Relaxed structures: Nb5VW4

Films of Nb5VW4 were cut with (110) or (101) faces. Each has the bulk's composition, and bare surfaces. Indices refer to the conventional cell of the ordered crystal (P4/mmm). On the cubic axes of the simpler crystal in which V and W aren't told apart, (110) is of the type {110} and (101) is of the type {510}. The in-plane lattice was held at the bulk's, and all atoms relaxed.

Nb5VW4 (P4/mmm), relaxed in PBEsol:
{"group": "P4/mmm", "cell": {"a": 3.199, "c": 15.909}, "sites": [["Nb", "1a", 0, 0, 0], ["Nb", "2g", 0, 0, 0.2017], ["Nb", "2g", 0, 0, 0.4027], ["V", "1d", 0.5, 0.5, 0.5], ["W", "2h", 0.5, 0.5, 0.101], ["W", "2h", 0.5, 0.5, 0.3033]]}

The (110) surface of Nb5VW4 (P4/mmm), 9.0 Å film, relaxed in r2SCAN:
40
Lattice="16.0517 0 0 0 4.5515 0 0 0 19.7853" pbc="T T F"
W 1.597 0 6.549
W 14.454 0 6.549
Nb 0 2.276 6.486
Nb 3.192 2.276 6.496
Nb 12.86 2.276 6.496
W 4.812 0 6.594
W 11.239 0 6.594
Nb 6.386 2.276 6.559
Nb 9.666 2.276 6.559
V 8.026 0 6.757
Nb 0 0 8.746
Nb 3.211 0 8.747
Nb 12.841 0 8.747
W 1.605 2.276 8.731
W 4.832 2.276 8.739
V 8.026 2.276 8.715
W 11.22 2.276 8.739
W 14.447 2.276 8.731
Nb 6.442 0 8.77
Nb 9.61 0 8.77
W 4.832 0 11.046
W 11.22 0 11.046
Nb 0 2.276 11.039
Nb 3.211 2.276 11.039
Nb 6.442 2.276 11.016
Nb 9.61 2.276 11.016
Nb 12.841 2.276 11.039
W 1.605 0 11.054
V 8.026 0 11.071
W 14.447 0 11.054
V 8.026 2.276 13.028
Nb 6.386 0 13.226
Nb 9.666 0 13.226
W 1.597 2.276 13.236
W 4.812 2.276 13.192
W 11.239 2.276 13.192
W 14.454 2.276 13.236
Nb 0 0 13.299
Nb 3.192 0 13.289
Nb 12.86 0 13.289

The (110) surface of Nb5VW4 (P4/mmm), 9.0 Å film, relaxed in PBEsol:
40
Lattice="15.9093 0 0 0 4.5236 0 0 0 19.7853" pbc="T T F"
Nb 0 2.262 6.506
Nb 3.173 2.262 6.515
Nb 12.736 2.262 6.515
W 1.586 0 6.573
W 4.778 0 6.613
W 11.131 0 6.613
W 14.323 0 6.573
Nb 6.35 2.262 6.576
Nb 9.559 2.262 6.576
V 7.955 0 6.76
W 1.594 2.262 8.739
W 4.795 2.262 8.747
V 7.955 2.262 8.729
W 11.115 2.262 8.747
W 14.315 2.262 8.739
Nb 0 0 8.753
Nb 3.187 0 8.754
Nb 6.391 0 8.777
Nb 9.518 0 8.777
Nb 12.722 0 8.754
W 1.594 0 11.046
W 4.795 0 11.038
W 11.115 0 11.038
W 14.315 0 11.046
Nb 0 2.262 11.033
Nb 3.187 2.262 11.032
Nb 6.391 2.262 11.008
Nb 9.518 2.262 11.008
Nb 12.722 2.262 11.032
V 7.955 0 11.056
V 7.955 2.262 13.026
Nb 6.35 0 13.209
Nb 9.559 0 13.209
W 1.586 2.262 13.213
W 4.778 2.262 13.172
W 11.131 2.262 13.172
W 14.323 2.262 13.213
Nb 0 0 13.279
Nb 3.173 0 13.27
Nb 12.736 0 13.27

The (101) surface of Nb5VW4 (P4/mmm), 9.4 Å film, relaxed in r2SCAN:
30
Lattice="16.3712 0 0 0 3.2184 0 0 0 21.7971" pbc="T T F"
Nb 9.277 0 6.629
W 1.651 1.609 6.736
Nb 12.625 0 7.186
W 4.189 1.609 7.228
Nb 15.897 0 7.674
V 7.613 1.609 7.772
W 10.657 1.609 8.289
Nb 2.532 0 8.623
Nb 5.707 0 8.936
W 13.906 1.609 8.86
Nb 8.783 0 9.616
W 0.605 1.609 9.681
Nb 11.966 0 10.142
W 3.856 1.609 10.342
Nb 15.099 0 10.899
V 6.914 1.609 10.899
W 9.971 1.609 11.455
Nb 1.861 0 11.655
W 13.222 1.609 12.116
Nb 5.045 0 12.181
Nb 8.12 0 12.861
W 16.292 1.609 12.937
Nb 11.295 0 13.174
W 3.17 1.609 13.508
V 6.214 1.609 14.025
Nb 14.301 0 14.123
Nb 1.202 0 14.611
W 9.638 1.609 14.569
W 12.176 1.609 15.061
Nb 4.55 0 15.168

The (101) surface of Nb5VW4 (P4/mmm), 9.4 Å film, relaxed in PBEsol:
30
Lattice="16.2277 0 0 0 3.1986 0 0 0 21.7971" pbc="T T F"
Nb 9.191 0 6.644
W 1.608 1.599 6.773
Nb 12.506 0 7.2
W 4.193 1.599 7.284
Nb 15.747 0 7.688
V 7.547 1.599 7.784
W 10.56 1.599 8.306
Nb 2.509 0 8.635
W 13.783 1.599 8.879
Nb 5.664 0 8.959
Nb 8.702 0 9.613
W 0.601 1.599 9.692
Nb 11.863 0 10.142
W 3.82 1.599 10.351
Nb 14.967 0 10.899
V 6.853 1.599 10.899
W 9.886 1.599 11.446
Nb 1.843 0 11.655
W 13.105 1.599 12.105
Nb 5.004 0 12.184
Nb 8.042 0 12.838
W 16.151 1.599 12.918
Nb 11.197 0 13.162
W 3.146 1.599 13.491
V 6.159 1.599 14.013
Nb 14.187 0 14.11
W 9.513 1.599 14.513
Nb 1.2 0 14.597
W 12.098 1.599 15.025
Nb 4.515 0 15.153
